Relaxed structures: PtNiSi

Hydrostatic pressure was applied to PtNiSi. The atoms and the lattice relaxed at each pressure.

PtNiSi (F-43m), at 2.5 GPa, relaxed in PBEsol (VASP):
{"group": "F-43m", "cell": {"a": 5.523}, "sites": [["Ni", "4a", 0, 0, 0], ["Pt", "4d", 0.25, 0.25, 0.75], ["Si", "4c", 0.25, 0.25, 0.25]]}

PtNiSi (F-43m), at 5 GPa, relaxed in PBEsol (VASP):
{"group": "F-43m", "cell": {"a": 5.501}, "sites": [["Ni", "4a", 0, 0, 0], ["Pt", "4d", 0.25, 0.25, 0.75], ["Si", "4c", 0.25, 0.25, 0.25]]}

PtNiSi (F-43m), at 10 GPa, relaxed in PBEsol (VASP):
{"group": "F-43m", "cell": {"a": 5.462}, "sites": [["Ni", "4a", 0, 0, 0], ["Pt", "4d", 0.25, 0.25, 0.75], ["Si", "4c", 0.25, 0.25, 0.25]]}
